Tetragonal VMn4Si2 from first principles

The starting structure is that of ZrFe4Si2 (P42/mnm), with Zr replaced by V, and Fe replaced by Mn.

VASP relaxed the atoms and the lattice in PBE, with PBE PAW potentials (Si, V_pv, Mn_pv), a 520 eV cutoff, Gaussian smearing of 0.1 eV and 4×4×4 k-points along the computed cell's own vectors. The spins are collinear and spin–orbit coupling is left out, so no moment has an orbital part. An atom's moment is the part within a sphere round it, so the atoms' moments needn't add up to the cell's. In a test, such moments on V to Ni lay typically 0.2 to 0.4 μB from measured ordered moments. In a test, a search of spin orders like the one below ended with antiparallel spins for three in four known antiferromagnets, and with parallel ones for seven in eight ferromagnets.

Computing times, on virtual CPUs of a shared Intel Xeon server
Method | k-points | Work | Runs | Total CPU time
PBE (VASP) | 4×4×4 | 1 cell of 28 atoms, relaxed | 9 | 9.4 h
A total includes any relaxation, mostly from another method's geometry, and further runs for band edges, spin states, other properties or references, whose cells and meshes can differ.

The relaxed crystal lies within 0.1 Å of the higher symmetry P42/mnm. In a test of crystals so near a higher symmetry, about one in twenty had stopped over 1 meV per atom short of its minimum. The PBE formation energy is against the pure elements, each relaxed by the same method, and has no fitted corrections. In a test on known compounds, such values lay typically 0.05 eV per atom from measured enthalpies, and over 0.18 in one case of ten. It doesn't show whether the crystal is stable against other compounds.

The crystal is tetragonal (P42nm). Its 28-atom cell in fractional coordinates:
a, b, c = 7.63, 7.63, 7.63 Å; α, β, γ = 74.65°, 61.94°, 105.35°
Si 0.5002 0.2069 0.2929
Si 0.4571 0.7069 0.2498
Si 0.0433 0.2931 0.2498
Si 0.5002 0.7931 0.7067
Si 0.0002 0.2069 0.7929
Si 0.9571 0.7069 0.7498
Si 0.5433 0.2931 0.7498
Si 0.0002 0.7931 0.2067
V 0.4979 0.5 0.0021
V 0.7479 0 0.2521
V 0.9979 0.5 0.5021
V 0.2479 0 0.7521
Mn 0.3766 0.8603 0.0155
Mn 0.1242 0.1397 0.4836
Mn 0.3766 0.3922 0.4836
Mn 0.1242 0.6078 0.0155
Mn 0.7664 0.6397 0.1258
Mn 0.2345 0.3603 0.8734
Mn 0.2345 0.1078 0.1258
Mn 0.7664 0.8922 0.8734
Mn 0.8766 0.8603 0.5155
Mn 0.6242 0.1397 0.9836
Mn 0.8766 0.3922 0.9836
Mn 0.6242 0.6078 0.5155
Mn 0.2664 0.6397 0.6258
Mn 0.7345 0.3603 0.3734
Mn 0.7345 0.1078 0.6258
Mn 0.2664 0.8922 0.3734

Spin moments in μB, in the same order of atoms:
PBE: −0.01 −0.01 −0.01 −0.01 0.01 0.01 0.01 0.01 1.30 1.30 −1.30 −1.30 0.00 0.00 0.00 0.00 0.00 0.00 0.00 0.00 0.00 0.00 0.00 0.00 0.00 0.00 0.00 0.00

Net spin moment of the 28-atom cell: PBE gives 0.00 μB
Formation energy: PBE gives −0.246 eV/atom
Volume: PBE gives 12.01 Å³ per atom

In PBE the state given has antiparallel spins that cancel, and no gap or one of under 0.1 eV. Its spins started with sizes of 2.5 μB on V. The cell was doubled to hold this order. The crystal was first relaxed from a start with parallel spins, and two other patterns of signs were then tried at that geometry. The lower lay 33 meV per atom of V below the first state, so it was relaxed in its turn and is the one given. The first had parallel spins, with a net moment of 7.90 μB for this cell. An order that wasn't tried may lie lower. The relaxation kept the symmetry of the atoms and their starting spins. Any distortions of under 0.02 Å were then averaged out. The crystal started in the space group P42/mnm and ended in P42nm. That change may belong to this one state at 0 K, and need not be seen in a sample.